Relaxed structures: GaSe

A second layer was laid on a sheet of GaSe, in different stackings. The atoms and the in-plane lattice relaxed, and the threefold axis kept the layers from sliding.

A sheet of GaSe, two layers, parallel, Se over Se, relaxed in PBE+D3(BJ) (VASP):
8
Lattice="3.7675 0 0 -1.8837 3.2627 0 0 0 26.3703" pbc="T T F"
Se 1.884 1.088 6.482
Ga 0 0 7.667
Ga 0 0 10.113
Se 1.884 1.088 11.298
Se 1.884 1.088 15.073
Ga 0 0 16.258
Ga 0 0 18.703
Se 1.884 1.088 19.889
